Crystal record: HfMo3C2N2 (P-3m1)

This crystal was built from NbMo3C2N2 (P-3m1; itself made from MoN by substitution) by replacing Nb by Hf.

How was it computed?
Our DFT code relaxed the cell in PBEsol, with our DFT code's soft PAW datasets, plane waves to 420 eV, Gaussian smearing of 0.1 eV. That geometry also served for the hybrid HSE06 (our DFT code). A copy was also relaxed with the machine-learned potential MACE-MPA-0.

Computing times, on virtual CPUs of a shared AMD EPYC server
Method | k-points | One run
PBEsol (our DFT code) | 16×16×4 | 41 s on 1 CPU
r2SCAN (our DFT code) | 16×16×4 | 68 s on 1 CPU
HSE06 (our DFT code) | 13×13×3 | 50 s on 6 CPUs
RPA@r2SCAN (VASP) | n/a | not given
MACE-MPA-0 | n/a | under 1 s on 1 CPU
One run is the wall time to compute the 8-atom cell from scratch, at fixed geometry with those k-points, plus any analysis of its bands, orbitals and charges, which differs between methods. The RPA's time for a cell covers about twenty starts of its program, on the primitive cell and several k-meshes, which count as one run.

The formation energy's elemental references include diamond-cubic C. HSE06 tends to make a metal's bands too wide and its moments too large, so a GGA is often nearer to measurement. The density of states is a broadened average over interpolated bands, and can be 20% or more from the value at the Fermi level itself.

Where are the atoms?
The crystal is trigonal, P-3m1 (No. 164), with a = 2.916 Å, c = 11.426 Å. Its sites are C 2d (1/3, 2/3, 0.1407); N 2d (1/3, 2/3, 0.3764); Hf 1a (0, 0, 0); Mo 2c (0, 0, 0.2565), 1b (0, 0, 1/2).

What is known of its stability?
At 0 K, MACE-MPA-0 finds it unstable, with imaginary vibration in a supercell of 32 atoms (down to 122i cm⁻¹). The RPA's numerical error is about 5 meV per atom in a crystal with a clear gap and 15 in one without, or at times three times that, so it doesn't resolve smaller differences. In RPA@r2SCAN (VASP), at the PBEsol geometry and so with some strain energy, this crystal's formation energy from the elements is −0.357 eV/atom.

What does the calculation predict?
Property | PBEsol | HSE06 | MACE-MPA-0
Formation energy (eV/atom) | −0.456 | n/a | −0.263
Volume per atom (Å³) | 10.52 | n/a | 10.90
Bulk modulus (GPa) | 332 | n/a | 314
Density of states at E_F (states/eV per atom) | 0.25 | 0.15 | n/a
Shear modulus (GPa) | 228 | n/a | 99
Debye temperature from elasticity (K) | 710 | n/a | 478
Highest phonon at Γ (cm⁻¹) | 728 | n/a | 541

It has no band gap in PBEsol, and the states at the Fermi level are mainly Mo d and Hf d. It has none in HSE06 either.